Relaxed structures: Hf3Ti4N7

The amount of H in Hf3Ti4N7 was varied, by putting it in place of one N atom (site 4 of 4) in cells of 42 and 14 atoms. In each cell the atoms and the lattice relaxed.

Hf3Ti4N7 (R-3m), relaxed in r2SCAN+D3(BJ):
{"group": "R-3m", "cell": {"a": 3.087, "c": 52.483}, "sites": [["Hf", "3a", 0, 0, 0], ["Hf", "6c", 0, 0, 0.1411], ["N", "3b", 0, 0, 0.5], ["N", "6c", 0, 0, 0.0706], ["N", "6c", 0, 0, 0.2171], ["N", "6c", 0, 0, 0.3581], ["Ti", "6c", 0, 0, 0.2849], ["Ti", "6c", 0, 0, 0.4261]]}

H substituting for N (site 4 of 4) in Hf3Ti4N7 (R-3m), 4.76% H, relaxed in r2SCAN:
{"group": "C2/m", "cell": {"a": 5.355, "b": 9.273, "c": 17.701, "beta": 95.8}, "sites": [["H", "2c", 0, 0, 0.5], ["Hf", "2b", 0, 0.5, 0], ["Hf", "4g", 0, 0.1671, 0], ["Hf", "4i", 0.1368, 0.5, 0.4235], ["Hf", "8j", 0.1426, 0.1683, 0.4238], ["N", "4h", 0, 0.3334, 0.5], ["N", "4i", 0.0705, 0.5, 0.212], ["N", "4i", 0.1419, 0, 0.9258], ["N", "4i", 0.216, 0.5, 0.6518], ["N", "8j", 0.0701, 0.1666, 0.2119], ["N", "8j", 0.1422, 0.3333, 0.926], ["N", "8j", 0.2189, 0.1678, 0.6518], ["Ti", "4i", 0.0748, 0, 0.7245], ["Ti", "4i", 0.2192, 0, 0.1449], ["Ti", "8j", 0.0741, 0.3334, 0.7197], ["Ti", "8j", 0.2126, 0.331, 0.1453]]}

H substituting for N (site 4 of 4) in Hf3Ti4N7 (R-3m), 4.76% H, relaxed in PBEsol:
{"group": "C2/m", "cell": {"a": 5.319, "b": 9.212, "c": 17.595, "beta": 95.79}, "sites": [["H", "2c", 0, 0, 0.5], ["Hf", "2b", 0, 0.5, 0], ["Hf", "4g", 0, 0.1669, 0], ["Hf", "4i", 0.1342, 0.5, 0.423], ["Hf", "8j", 0.1437, 0.1696, 0.4232], ["N", "4h", 0, 0.3334, 0.5], ["N", "4i", 0.0709, 0.5, 0.2119], ["N", "4i", 0.1417, 0, 0.925], ["N", "4i", 0.2169, 0.5, 0.6523], ["N", "8j", 0.07, 0.1664, 0.2119], ["N", "8j", 0.1418, 0.3333, 0.9251], ["N", "8j", 0.2185, 0.1673, 0.6523], ["Ti", "4i", 0.0744, 0, 0.7232], ["Ti", "4i", 0.2173, 0, 0.1447], ["Ti", "8j", 0.0741, 0.3334, 0.7205], ["Ti", "8j", 0.2134, 0.3319, 0.1449]]}

H substituting for N (site 4 of 4) in Hf3Ti4N7 (R-3m), 4.76% H, relaxed in r2SCAN+D3(BJ):
{"group": "C2/m", "cell": {"a": 5.333, "b": 9.235, "c": 17.637, "beta": 95.79}, "sites": [["H", "2c", 0, 0, 0.5], ["Hf", "2b", 0, 0.5, 0], ["Hf", "4g", 0, 0.167, 0], ["Hf", "4i", 0.1371, 0.5, 0.4236], ["Hf", "8j", 0.1425, 0.1683, 0.4238], ["N", "4h", 0, 0.3334, 0.5], ["N", "4i", 0.0705, 0.5, 0.212], ["N", "4i", 0.1418, 0, 0.9255], ["N", "4i", 0.216, 0.5, 0.652], ["N", "8j", 0.0702, 0.1666, 0.2119], ["N", "8j", 0.1421, 0.3333, 0.9258], ["N", "8j", 0.2189, 0.1677, 0.652], ["Ti", "4i", 0.0746, 0, 0.7241], ["Ti", "4i", 0.2185, 0, 0.1449], ["Ti", "8j", 0.074, 0.3335, 0.7198], ["Ti", "8j", 0.2129, 0.3314, 0.1451]]}

H substituting for N (site 4 of 4) in Hf3Ti4N7 (R-3m), 4.76% H, relaxed in HSE06:
{"group": "C2/m", "cell": {"a": 5.333, "b": 9.234, "c": 17.669, "beta": 95.85}, "sites": [["H", "2c", 0, 0, 0.5], ["Hf", "2b", 0, 0.5, 0], ["Hf", "4g", 0, 0.1686, 0], ["Hf", "4i", 0.138, 0.5, 0.4233], ["Hf", "8j", 0.1426, 0.1681, 0.4235], ["N", "4h", 0, 0.3335, 0.5], ["N", "4i", 0.0692, 0.5, 0.212], ["N", "4i", 0.1409, 0, 0.9251], ["N", "4i", 0.2173, 0.5, 0.6529], ["N", "8j", 0.071, 0.1672, 0.2119], ["N", "8j", 0.1424, 0.3337, 0.9259], ["N", "8j", 0.2187, 0.1672, 0.653], ["Ti", "4i", 0.0758, 0, 0.7283], ["Ti", "4i", 0.2275, 0, 0.1446], ["Ti", "8j", 0.0733, 0.3336, 0.7173], ["Ti", "8j", 0.2083, 0.3268, 0.1454]]}

H substituting for N (site 4 of 4) in Hf3Ti4N7 (R-3m), 14.3% H, relaxed in r2SCAN:
14
Lattice="1.5383 2.6644 0 -1.5383 2.6644 0 0 -1.7763 17.6845" pbc="T T T"
Hf 0 0 0
N 0 1.776 1.327
Ti 0 3.553 2.543
N 0 0 3.748
Ti 0 1.776 4.973
N 0 3.553 6.13
Hf 0 0 7.481
H 0 1.776 8.842
Hf 0 3.553 10.204
N 0 0 11.554
Ti 0 1.776 12.712
N 0 3.553 13.936
Ti 0 0 15.142
N 0 1.776 16.357

H substituting for N (site 4 of 4) in Hf3Ti4N7 (R-3m), 14.3% H, relaxed in PBEsol:
14
Lattice="1.5291 2.6484 0 -1.5291 2.6484 0 0 -1.7656 17.566" pbc="T T T"
Hf 0 0 0
N 0 1.766 1.331
Ti 0 3.531 2.526
N 0 0 3.725
Ti 0 1.766 4.936
N 0 3.531 6.096
Hf 0 0 7.42
H 0 1.766 8.783
Hf 0 3.531 10.146
N 0 0 11.47
Ti 0 1.766 12.63
N 0 3.531 13.841
Ti 0 0 15.04
N 0 1.766 16.235

H substituting for N (site 4 of 4) in Hf3Ti4N7 (R-3m), 14.3% H, relaxed in r2SCAN+D3(BJ):
14
Lattice="1.5321 2.6536 0 -1.5321 2.6536 0 0 -1.7691 17.6098" pbc="T T T"
Hf 0 0 0
N 0 1.769 1.325
Ti 0 3.538 2.533
N 0 0 3.734
Ti 0 1.769 4.951
N 0 3.538 6.106
Hf 0 0 7.453
H 0 1.769 8.805
Hf 0 3.538 10.157
N 0 0 11.504
Ti 0 1.769 12.658
N 0 3.538 13.876
Ti 0 0 15.077
N 0 1.769 16.285

H substituting for N (site 4 of 4) in Hf3Ti4N7 (R-3m), 14.3% H, relaxed in HSE06:
14
Lattice="1.5329 2.6551 0 -1.5329 2.6551 0 0 -1.7701 17.6158" pbc="T T T"
Hf 0 0 0
N 0 1.77 1.338
Ti 0 3.54 2.527
N 0 0 3.73
Ti 0 1.77 4.952
N 0 3.54 6.087
Hf 0 0 7.441
H 0 1.77 8.808
Hf 0 3.54 10.175
N 0 0 11.529
Ti 0 1.77 12.664
N 0 3.54 13.886
Ti 0 0 15.089
N 0 1.77 16.278
